Relaxed structures: PdAgSn4

Films of PdAgSn4 with (101) faces were cut to different thicknesses. Each has the bulk's composition, and bare surfaces. Indices refer to the conventional cell of the ordered crystal (P4/mmm). On the cubic axes of the simpler crystal in which Pd and Ag aren't told apart, (101) is of the type {111}. The in-plane lattice was held at the bulk's, and all atoms relaxed.

PdAgSn4 (P4/mmm), relaxed in PBEsol:
{"group": "P4/mmm", "cell": {"a": 4.662, "c": 6.502}, "sites": [["Ag", "1d", 0.5, 0.5, 0.5], ["Pd", "1a", 0, 0, 0], ["Sn", "4i", 0, 0.5, 0.2416]]}

The (101) surface of PdAgSn4 (P4/mmm), 3.8 Å film, relaxed in r2SCAN:
6
Lattice="8.069 0 0 0 4.6882 0 0 0 14.9532" pbc="T T F"
Sn 4.063 2.344 6.604
Sn 7.902 0 6.761
Pd 5.297 0 7.477
Ag 1.262 2.344 7.477
Sn 2.692 0 8.192
Sn 6.531 2.344 8.349

The (101) surface of PdAgSn4 (P4/mmm), 3.8 Å film, relaxed in PBEsol:
6
Lattice="8.0115 0 0 0 4.6554 0 0 0 14.9532" pbc="T T F"
Sn 4.021 2.328 6.619
Sn 7.851 0 6.755
Pd 5.259 0 7.477
Ag 1.253 2.328 7.477
Sn 2.667 0 8.199
Sn 6.496 2.328 8.335

The (101) surface of PdAgSn4 (P4/mmm), 7.6 Å film, relaxed in r2SCAN:
12
Lattice="8.069 0 0 0 4.6882 0 0 0 18.7406" pbc="T T F"
Sn 7.956 0 6.499
Sn 4.237 2.344 6.568
Ag 1.421 2.344 7.422
Pd 5.486 0 7.82
Sn 2.779 0 8.192
Sn 6.789 2.344 8.305
Sn 1.032 2.344 10.435
Sn 5.043 0 10.548
Pd 2.335 0 10.92
Ag 6.4 2.344 11.318
Sn 7.934 0 12.241
Sn 3.584 2.344 12.172

The (101) surface of PdAgSn4 (P4/mmm), 7.6 Å film, relaxed in PBEsol:
12
Lattice="8.0115 0 0 0 4.6554 0 0 0 18.7406" pbc="T T F"
Sn 7.857 0 6.536
Sn 4.139 2.328 6.601
Ag 1.329 2.328 7.433
Pd 5.374 0 7.789
Sn 2.682 0 8.223
Sn 6.66 2.328 8.354
Sn 1.106 2.328 10.387
Sn 5.084 0 10.517
Pd 2.391 0 10.952
Ag 6.437 2.328 11.308
Sn 3.627 2.328 12.14
Sn 7.92 0 12.205

The (101) surface of PdAgSn4 (P4/mmm), 11.4 Å film, relaxed in r2SCAN:
18
Lattice="8.069 0 0 0 4.6882 0 0 0 22.5279" pbc="T T F"
Sn 7.6 0 6.468
Sn 3.81 2.344 6.574
Ag 0.997 2.344 7.479
Pd 5.04 0 7.626
Sn 6.366 2.344 8.309
Sn 2.397 0 8.36
Sn 5.157 0 10.338
Sn 1.262 2.344 10.39
Pd 2.524 0 11.264
Ag 6.559 2.344 11.264
Sn 3.787 2.344 12.138
Sn 7.961 0 12.19
Sn 2.652 0 14.168
Sn 6.752 2.344 14.219
Pd 0.009 0 14.901
Ag 4.052 2.344 15.049
Sn 1.239 2.344 15.954
Sn 5.518 0 16.06

The (101) surface of PdAgSn4 (P4/mmm), 11.4 Å film, relaxed in PBEsol:
18
Lattice="8.0115 0 0 0 4.6554 0 0 0 22.5279" pbc="T T F"
Sn 7.609 0 6.503
Sn 3.845 2.328 6.618
Ag 1.056 2.328 7.467
Pd 5.075 0 7.64
Sn 2.435 0 8.389
Sn 6.399 2.328 8.364
Sn 5.118 0 10.344
Sn 1.241 2.328 10.374
Pd 2.506 0 11.264
Ag 6.512 2.328 11.264
Sn 7.906 0 12.184
Sn 3.772 2.328 12.154
Sn 2.578 0 14.139
Sn 6.626 2.328 14.164
Pd 7.949 0 14.887
Ag 3.957 2.328 15.061
Sn 1.167 2.328 15.91
Sn 5.415 0 16.024

The (101) surface of PdAgSn4 (P4/mmm), 15.1 Å film, relaxed in r2SCAN:
24
Lattice="8.069 0 0 0 4.6882 0 0 0 26.3152" pbc="T T F"
Sn 7.595 0 6.485
Sn 3.818 2.344 6.569
Ag 1.003 2.344 7.393
Pd 5.05 0 7.61
Sn 2.389 0 8.34
Sn 6.377 2.344 8.322
Sn 5.047 0 10.327
Sn 1.174 2.344 10.328
Pd 2.411 0 11.222
Ag 6.491 2.344 11.232
Sn 3.731 2.344 12.184
Sn 7.873 0 12.274
Sn 2.473 0 14.042
Sn 6.615 2.344 14.131
Pd 7.935 0 15.093
Ag 3.854 2.344 15.083
Sn 5.299 0 15.988
Sn 1.103 2.344 15.988
Sn 7.957 0 17.975
Sn 3.969 2.344 17.993
Pd 5.296 0 18.706
Ag 1.274 2.344 18.922
Sn 6.527 2.344 19.746
Sn 2.751 0 19.83

The (101) surface of PdAgSn4 (P4/mmm), 15.1 Å film, relaxed in PBEsol:
24
Lattice="8.0115 0 0 0 4.6554 0 0 0 26.3152" pbc="T T F"
Sn 7.584 0 6.543
Sn 3.824 2.328 6.623
Ag 1.031 2.328 7.413
Pd 5.051 0 7.628
Sn 2.4 0 8.386
Sn 6.369 2.328 8.383
Sn 5.032 0 10.344
Sn 1.171 2.328 10.333
Pd 2.409 0 11.241
Ag 6.455 2.328 11.254
Sn 3.716 2.328 12.196
Sn 7.824 0 12.268
Sn 2.448 0 14.047
Sn 6.556 2.328 14.119
Pd 7.863 0 15.074
Ag 3.817 2.328 15.061
Sn 5.24 0 15.971
Sn 1.09 2.328 15.983
Sn 7.872 0 17.929
Sn 3.903 2.328 17.932
Pd 5.221 0 18.687
Ag 1.229 2.328 18.902
Sn 6.447 2.328 19.692
Sn 2.688 0 19.772
